Relaxed structures: V2MnPd8

Films of V2MnPd8 were cut with (001) or (100) faces. Each has the bulk's composition, and bare surfaces. Indices refer to the conventional cell of the ordered crystal (C2/m). The in-plane lattice was held at the bulk's, and all atoms relaxed.

V2MnPd8 (C2/m), spin-polarized, relaxed in PBEsol (doubtful):
{"group": "C2/m", "cell": {"a": 13.749, "b": 3.866, "c": 6.113, "beta": 106.37}, "sites": [["Mn", "2a", 0, 0, 0], ["Pd", "4i", 0.045, 0.5, 0.7308], ["Pd", "4i", 0.0996, 0, 0.4574], ["Pd", "4i", 0.1442, 0.5, 0.1991], ["Pd", "4i", 0.181, 0, 0.915], ["V", "4i", 0.2231, 0.5, 0.6488]]}

The (001) surface of V2MnPd8 (C2/m), 11.7 Å film, spin-polarized, relaxed in r2SCAN:
22
Lattice="3.9279 0 0 -1.964 6.9445 0 0 0 24.2309" pbc="T T F"
Pd 1.964 4.582 6.519
V 1.964 2.012 7.246
Pd 0 6.27 7.509
Pd 0 3.52 7.967
Pd 0 0.892 8.606
Mn 1.964 5.18 9.098
Pd 1.964 2.531 9.726
Pd 0 6.839 10.294
Pd 0 4.092 10.778
V 0 1.451 11.266
Pd 1.964 5.763 11.839
Pd 1.964 2.904 12.392
V 1.964 0.272 12.965
Pd 0 4.575 13.453
Pd 0 1.828 13.936
Pd 1.964 6.136 14.505
Mn 1.964 3.487 15.132
Pd 1.964 0.83 15.625
Pd 0 5.147 16.264
Pd 0 2.397 16.722
V 1.964 6.655 16.985
Pd 1.964 4.086 17.712

The (001) surface of V2MnPd8 (C2/m), 11.7 Å film, spin-polarized, relaxed in PBEsol (doubtful):
22
Lattice="3.8657 0 0 -1.9329 6.8746 0 0 0 24.2309" pbc="T T F"
Pd 1.933 4.511 6.605
V 1.933 2.006 7.347
Pd 0 6.214 7.55
Pd 0 3.466 7.994
Pd 0 0.877 8.597
Mn 1.933 5.146 9.145
Pd 1.933 2.494 9.741
Pd 0 6.765 10.323
Pd 0 4.057 10.771
V 0 1.449 11.294
Pd 1.933 5.708 11.834
Pd 1.933 2.872 12.397
V 1.933 0.257 12.937
Pd 0 4.523 13.46
Pd 0 1.815 13.908
Pd 1.933 6.086 14.49
Mn 1.933 3.434 15.086
Pd 1.933 0.829 15.634
Pd 0 5.114 16.236
Pd 0 2.366 16.681
V 1.933 6.574 16.884
Pd 1.933 4.069 17.626

The (100) surface of V2MnPd8 (C2/m), 13.2 Å film, spin-polarized, relaxed in r2SCAN:
22
Lattice="6.1669 0 0 0 3.9279 0 0 0 25.4823" pbc="T T F"
V 1.081 0 6.66
Pd 5.459 1.964 6.921
Pd 3.57 0 7.412
Pd 1.726 1.964 8.13
Pd 5.98 0 8.864
Mn 4.175 1.964 9.325
Pd 2.355 0 10
Pd 0.485 1.964 10.743
Pd 4.849 0 11.337
Pd 2.999 1.964 11.81
V 1.153 0 12.401
V 5.318 1.964 13.081
Pd 3.472 0 13.672
Pd 1.622 1.964 14.145
Pd 5.986 0 14.739
Pd 4.116 1.964 15.482
Mn 2.295 0 16.157
Pd 0.49 1.964 16.619
Pd 4.744 0 17.352
Pd 2.9 1.964 18.07
Pd 1.012 0 18.561
V 5.39 1.964 18.822

The (100) surface of V2MnPd8 (C2/m), 13.2 Å film, spin-polarized, relaxed in PBEsol (doubtful):
22
Lattice="6.1134 0 0 0 3.8657 0 0 0 25.4823" pbc="T T F"
V 1.106 0 6.821
Pd 5.464 1.933 6.993
Pd 3.548 0 7.444
Pd 1.737 1.933 8.175
Pd 5.945 0 8.898
Mn 4.167 1.933 9.383
Pd 2.383 0 10.027
Pd 0.474 1.933 10.784
Pd 4.827 0 11.363
Pd 2.968 1.933 11.819
V 1.172 0 12.359
V 5.242 1.933 13.123
Pd 3.446 0 13.663
Pd 1.587 1.933 14.119
Pd 5.94 0 14.698
Pd 4.031 1.933 15.455
Mn 2.247 0 16.099
Pd 0.469 1.933 16.584
Pd 4.677 0 17.307
Pd 2.867 1.933 18.038
Pd 0.951 0 18.49
V 5.308 1.933 18.661
